Relaxed structures: Hg2ZnTe3

In Hg2ZnTe3, one Zn atom in 5 was replaced by Al or Cd. All runs used one cell of 30 atoms, in which the atoms and the lattice relaxed.

Hg2ZnTe3 (Cm), relaxed in PBE (VASP):
{"group": "Cm", "cell": {"a": 7.966, "b": 13.783, "c": 4.571, "beta": 125.02}, "sites": [["Hg", "4b", 0.0012, 0.3369, 0.0013], ["Te", "2a", 0.2758, 0.5, 0.2757], ["Te", "4b", 0.2353, 0.1597, 0.2353], ["Zn", "2a", 0.0013, 0, 0.001]]}

Hg2ZnTe3 (Cm), relaxed in revPBE+D3 (SIESTA):
{"group": "Cm", "cell": {"a": 7.865, "b": 13.598, "c": 4.527, "beta": 125.14}, "sites": [["Hg", "4b", 0.0002, 0.3376, 0], ["Te", "2a", 0.2744, 0.5, 0.2746], ["Te", "4b", 0.2371, 0.161, 0.237], ["Zn", "2a", 0.0011, 0, 0.0014]]}

Al substituting for Zn in Hg2ZnTe3 (Cm), 1 in 5, relaxed in PBE (VASP):
30
Lattice="-6.8662 6.9206 3.273 -6.8662 -6.9206 3.273 9.1558 0 6.5476" pbc="T T T"
Te -2.251 0 1.472
Hg -2.232 -2.298 3.293
Hg -6.864 -2.222 3.294
Hg -6.864 2.222 3.294
Hg -2.232 2.298 3.293
Te -9.165 -2.207 5.006
Te -4.557 -2.189 4.991
Te -9.165 2.207 5.006
Te -4.557 2.189 4.991
Te 0.021 -2.211 5.051
Te 0.021 2.211 5.051
Hg -0.057 -4.698 6.528
Hg -4.605 -4.601 6.544
Zn -9.166 0 6.5
Zn -4.584 0 6.523
Zn 4.583 0 6.513
Hg -4.605 4.601 6.544
Hg -0.057 4.698 6.528
Zn 0.012 0 6.555
Te -11.475 0 8.019
Te -6.884 0 7.986
Te -2.297 0 7.993
Te 2.309 0 8.012
Te -2.312 -4.717 8.289
Te 2.283 -4.724 8.288
Te -2.312 4.717 8.289
Te 2.283 4.724 8.288
Hg -2.262 -2.241 9.779
Hg -2.262 2.241 9.779
Al -4.572 0 13.065

Al substituting for Zn in Hg2ZnTe3 (Cm), 1 in 5, relaxed in revPBE+D3 (SIESTA):
30
Lattice="-6.7559 6.8342 3.2379 -6.7559 -6.8342 3.2379 9.0107 0 6.4818" pbc="T T T"
Te -2.204 0 1.449
Hg -2.073 -2.249 3.226
Hg -2.073 2.249 3.226
Hg -6.754 -2.231 3.276
Hg -6.754 2.231 3.276
Te -9.03 -2.201 4.945
Te -4.429 -2.156 4.875
Te -9.03 2.201 4.945
Te -4.429 2.156 4.875
Te 0.035 -2.251 5.078
Te 0.035 2.251 5.078
Hg -4.63 -4.487 6.429
Zn -9.079 0 6.43
Zn -4.483 0 6.435
Hg -4.63 4.487 6.429
Hg -0.073 -4.756 6.524
Zn 0.037 0 6.501
Zn 4.485 0 6.468
Hg -0.073 4.756 6.524
Te -6.776 0 7.858
Te -2.254 0 7.938
Te -11.308 0 7.994
Te 2.271 0 7.999
Te -2.342 -4.666 8.178
Te 2.262 -4.659 8.193
Te -2.342 4.666 8.178
Te 2.262 4.659 8.193
Hg -2.219 -2.245 9.648
Hg -2.219 2.245 9.648
Al -4.473 0 12.925

Cd substituting for Zn in Hg2ZnTe3 (Cm), 1 in 5, relaxed in PBE (VASP):
30
Lattice="-6.8977 6.922 3.272 -6.8977 -6.922 3.272 9.1978 0 6.5456" pbc="T T T"
Cd 0 0 0.012
Te -2.437 0 1.541
Hg -2.34 -2.285 3.28
Hg -2.34 2.285 3.28
Te -9.191 -2.2 5.01
Te -4.619 -2.219 5.024
Te -0.022 -2.193 4.979
Te -9.191 2.2 5.01
Te -4.619 2.219 5.024
Te -0.022 2.193 4.979
Hg -0.007 -4.643 6.494
Zn -4.575 0 6.533
Zn -0.022 0 6.531
Zn 4.553 0 6.529
Hg -0.007 4.643 6.494
Hg -4.582 -4.648 6.583
Zn -9.146 0 6.552
Hg -4.582 4.648 6.583
Te -6.86 0 8.011
Te -2.295 0 8.017
Te 2.267 0 7.998
Te -11.367 0 8.096
Te 2.305 -4.596 8.192
Te 2.305 4.596 8.192
Te -2.267 -4.716 8.272
Te -2.267 4.716 8.272
Hg -2.264 -2.269 9.793
Hg 2.297 -2.228 9.817
Hg 2.297 2.228 9.817
Hg -2.264 2.269 9.793

Cd substituting for Zn in Hg2ZnTe3 (Cm), 1 in 5, relaxed in revPBE+D3 (SIESTA):
30
Lattice="-6.8254 6.8288 3.2185 -6.8254 -6.8288 3.2185 9.1042 0 6.4448" pbc="T T T"
Cd -0.001 0 0.052
Te -2.421 0 1.519
Hg -2.315 -2.264 3.205
Hg -6.798 -2.194 3.215
Hg -6.798 2.194 3.215
Hg -2.315 2.264 3.205
Te -9.081 -2.175 4.902
Te -4.558 -2.221 4.934
Te -0.034 -2.175 4.886
Te -9.081 2.175 4.902
Te -4.558 2.221 4.934
Te -0.034 2.175 4.886
Hg -0.014 -4.587 6.391
Zn -9.034 0 6.446
Zn -4.519 0 6.403
Zn -0.03 0 6.437
Zn 4.498 0 6.401
Hg -0.014 4.587 6.391
Hg -4.539 -4.605 6.502
Hg -4.539 4.605 6.502
Te -6.772 0 7.889
Te -2.28 0 7.901
Te 2.245 0 7.873
Te -11.242 0 7.971
Te -2.24 -4.617 8.138
Te 2.268 -4.543 8.072
Te 2.268 4.543 8.072
Te -2.24 4.617 8.138
Hg -2.252 -2.208 9.672
Hg -2.252 2.208 9.672
